Relaxed structures: Ti4Ta3NbC8

One point defect at a time was put into Ti4Ta3NbC8: Ti vacancy (site 2 of 2); Ti-on-Ta antisite (site 1 of 2); Nb-on-Ta antisite (site 1 of 2). The perfect cell has 32 atoms. Its lattice was held, and the atoms relaxed.

A neutral Ti vacancy (site 2 of 2) in Ti4Ta3NbC8 (P-1), 32-atom cell, relaxed in r2SCAN:
31
Lattice="0.002 6.2297 -0.002 0.4753 -3.113 -5.3761 -10.1841 -1.5607 -0.0019" pbc="T T T"
Nb 0.409 -1.578 -5.367
Nb 0.407 1.584 -5.368
C -5.926 -3.116 -5.043
C -5.942 0 -5.038
Ti -2.127 0.001 -4.708
C -8.489 -1.559 -4.366
C -8.507 1.557 -4.363
Ta -4.666 -1.583 -4.042
Ta -4.668 1.579 -4.043
C -0.925 -1.521 -3.668
C -0.922 1.523 -3.669
Ti -7.341 -3.121 -3.37
Ti -7.328 0.002 -3.364
C -3.518 -0.001 -3.024
C -3.587 3.114 -2.991
Ta -9.911 -1.559 -2.688
Ta 0.18 3.117 -2.72
C -6.171 -1.551 -2.358
C -6.176 1.549 -2.36
Ti -2.364 -1.557 -2.017
Ti -2.363 1.557 -2.018
C -8.733 0.004 -1.683
C -8.738 3.106 -1.685
Ta -4.909 -0.002 -1.312
Ta -5.002 3.112 -1.35
C -1.163 0 -1.053
C -1.232 3.115 -1.021
Ti -7.583 -1.556 -0.665
Ti -7.593 1.552 -0.672
C -3.82 1.591 -0.361
C -3.817 4.636 -0.361

A neutral Ti vacancy (site 2 of 2) in Ti4Ta3NbC8 (P-1), 32-atom cell, relaxed in PBEsol:
31
Lattice="0.0021 6.1888 -0.0024 0.4728 -3.0921 -5.3416 -10.1126 -1.5507 0" pbc="T T T"
Nb 0.416 -1.563 -5.334
Nb 0.413 1.57 -5.336
C -5.891 -3.094 -5.011
C -5.903 0 -5.006
Ti -2.111 0.001 -4.677
C -8.429 -1.548 -4.337
C -8.442 1.546 -4.334
Ta -4.639 -1.568 -4.013
Ta -4.642 1.566 -4.015
C -0.932 -1.518 -3.651
C -0.93 1.521 -3.653
Ti -7.289 -3.099 -3.346
Ti -7.279 0.002 -3.342
C -3.488 0 -3.003
C -3.542 3.094 -2.976
Ta -9.844 -1.549 -2.669
Ta 0.184 3.096 -2.699
C -6.133 -1.543 -2.341
C -6.136 1.54 -2.343
Ti -2.349 -1.547 -2.003
Ti -2.347 1.547 -2.004
C -8.67 0.003 -1.67
C -8.674 3.088 -1.672
Ta -4.88 -0.002 -1.308
Ta -4.965 3.092 -1.34
C -1.169 0 -1.037
C -1.224 3.094 -1.013
Ti -7.53 -1.546 -0.66
Ti -7.537 1.542 -0.667
C -3.775 1.574 -0.352
C -3.772 4.612 -0.353

A neutral Ti-on-Ta antisite (site 1 of 2) in Ti4Ta3NbC8 (P-1), 32-atom cell, relaxed in r2SCAN:
32
Lattice="0.002 6.2297 -0.002 0.4753 -3.113 -5.3761 -10.1841 -1.5607 -0.0019" pbc="T T T"
C -5.921 0 -5.051
C -5.931 -3.115 -5.044
Ti -2.12 -3.113 -4.706
Ti -2.138 0 -4.715
C -8.493 -1.558 -4.358
C -8.492 1.554 -4.359
Ta -4.735 -1.558 -4.034
Ta -4.734 1.557 -4.035
C -0.971 -1.558 -3.691
C -0.97 1.56 -3.692
Ti -7.349 -0.003 -3.363
Ti -7.329 3.114 -3.356
C -3.541 0 -3.026
C -3.549 3.115 -3.02
Ta 0.235 0 -2.688
Ta 0.239 3.116 -2.688
C -6.159 -1.566 -2.349
C -6.158 1.563 -2.35
Ti -2.378 1.563 -2.014
Ti -2.374 4.667 -2.016
C -8.737 -0.002 -1.69
C -8.737 3.112 -1.689
Ta -4.973 -0.001 -1.346
Ti -4.972 3.114 -1.347
C -1.215 0 -1.018
C -1.212 3.115 -1.02
Ti -7.57 1.56 -0.675
Ti -7.567 4.664 -0.677
C -3.784 1.563 -0.34
C -3.783 4.665 -0.341
Nb -10.18 -0.003 -0.002
Nb 0.002 4.672 -0.002

A neutral Ti-on-Ta antisite (site 1 of 2) in Ti4Ta3NbC8 (P-1), 32-atom cell, relaxed in PBEsol:
32
Lattice="0.0021 6.1888 -0.0024 0.4728 -3.0921 -5.3416 -10.1126 -1.5507 0" pbc="T T T"
C -5.896 -3.095 -5.01
C -5.883 0 -5.021
Ti -2.107 -3.092 -4.675
Ti -2.121 0.001 -4.683
C -8.429 -1.547 -4.331
C -8.428 1.545 -4.332
Ta -4.701 -1.547 -4.007
Ta -4.7 1.547 -4.009
C -0.969 -1.547 -3.67
C -0.968 1.55 -3.671
Ti -7.293 -0.002 -3.34
Ti -7.277 3.093 -3.334
C -3.507 0 -3.005
C -3.518 3.094 -2.996
Ta 0.234 0.001 -2.671
Ta 0.238 3.096 -2.672
C -6.121 -1.558 -2.332
C -6.119 1.555 -2.333
Ti -2.36 1.553 -2.001
Ti -2.357 4.637 -2.003
C -8.67 -0.002 -1.675
C -8.671 3.092 -1.675
Ta -4.938 -0.001 -1.336
Ti -4.937 3.093 -1.337
C -1.21 0 -1.01
C -1.207 3.094 -1.012
Ti -7.518 1.549 -0.67
Ti -7.515 4.634 -0.671
C -3.752 1.555 -0.339
C -3.752 4.631 -0.34
Nb -10.109 -0.003 0
Nb 0.002 4.641 -0.002

A neutral Nb-on-Ta antisite (site 1 of 2) in Ti4Ta3NbC8 (P-1), 32-atom cell, relaxed in r2SCAN:
32
Lattice="0.002 6.2297 -0.002 0.4753 -3.113 -5.3761 -10.1841 -1.5607 -0.0019" pbc="T T T"
C -5.932 -3.115 -5.044
C -5.94 0 -5.037
Ti -2.129 -3.114 -4.706
Ti -2.127 0.001 -4.708
C -8.499 -1.56 -4.36
C -8.497 1.557 -4.361
Ta -4.735 -1.558 -4.034
Ta -4.734 1.557 -4.035
C -0.966 -1.556 -3.69
C -0.965 1.557 -3.69
Ti -7.342 -3.116 -3.361
Ti -7.341 -0.001 -3.364
C -3.54 0 -3.026
C -3.53 3.115 -3.034
Ta 0.239 0.001 -2.689
Ta 0.239 3.116 -2.689
C -6.175 -1.552 -2.358
C -6.174 1.549 -2.359
Ti -2.366 1.558 -2.016
Ti -2.365 4.671 -2.017
C -8.742 -0.002 -1.688
C -8.738 3.112 -1.69
Ta -4.972 -0.001 -1.345
Nb -4.971 3.114 -1.346
C -1.209 0 -1.02
C -1.211 3.115 -1.021
Ti -7.579 1.557 -0.674
Ti -7.579 4.669 -0.675
C -3.768 1.549 -0.33
C -3.767 4.678 -0.331
Nb 0 1.558 -0.001
Nb 0.002 4.672 -0.002

A neutral Nb-on-Ta antisite (site 1 of 2) in Ti4Ta3NbC8 (P-1), 32-atom cell, relaxed in PBEsol:
32
Lattice="0.0021 6.1888 -0.0024 0.4728 -3.0921 -5.3416 -10.1126 -1.5507 0" pbc="T T T"
C -5.897 -3.094 -5.011
C -5.903 0 -5.006
Ti -2.112 -3.093 -4.675
Ti -2.111 0.001 -4.677
C -8.434 -1.549 -4.332
C -8.433 1.547 -4.334
Ta -4.701 -1.547 -4.007
Ta -4.7 1.547 -4.008
C -0.964 -1.546 -3.668
C -0.963 1.548 -3.67
Ti -7.29 -3.095 -3.338
Ti -7.289 -0.001 -3.341
C -3.506 0 -3.004
C -3.499 3.094 -3.011
Ta 0.237 0.001 -2.671
Ta 0.238 3.096 -2.672
C -6.138 -1.543 -2.342
C -6.137 1.541 -2.343
Ti -2.349 1.548 -2.003
Ti -2.349 4.64 -2.004
C -8.675 -0.002 -1.673
C -8.672 3.092 -1.675
Ta -4.937 -0.001 -1.336
Nb -4.936 3.093 -1.337
C -1.204 0 -1.011
C -1.206 3.094 -1.012
Ti -7.526 1.546 -0.669
Ti -7.525 4.638 -0.67
C -3.736 1.541 -0.329
C -3.735 4.646 -0.33
Nb 0 1.547 -0.001
Nb 0.002 4.641 -0.002
